Relaxed structures: WMoN2

In WMoN2, every W atom was replaced by Ti, Cr or Nb. Each began in the structure of WMoN2, and the atoms and the lattice relaxed within its symmetry.

TiMoN2 (P-3m1), held on the lattice of WMoN2, relaxed in PBEsol:
{"group": "P-3m1", "cell": {"a": 2.827, "c": 5.696}, "sites": [["Mo", "1a", 0, 0, 0], ["N", "2d", "1/3", "2/3", 0.7435], ["Ti", "1b", 0, 0, 0.5]]}
